Relaxed structures: HgSnAsBi

Hydrostatic pressure was applied to HgSnAsBi. The atoms and the lattice relaxed at each pressure.

HgSnAsBi (R3m), at 2 GPa, relaxed in PBE (VASP):
{"group": "R3m", "cell": {"a": 4.501, "c": 22.978}, "sites": [["As", "3a", 0, 0, 0.3777], ["Bi", "3a", 0, 0, 0.8766], ["Hg", "3a", 0, 0, 0.4924], ["Sn", "3a", 0, 0, 0.0033]]}

HgSnAsBi (R3m), at 4 GPa, relaxed in PBE (VASP):
{"group": "R3m", "cell": {"a": 4.426, "c": 22.82}, "sites": [["As", "3a", 0, 0, 0.6222], ["Bi", "3a", 0, 0, 0.1227], ["Hg", "3a", 0, 0, 0.5083], ["Sn", "3a", 0, 0, 0.9968]]}
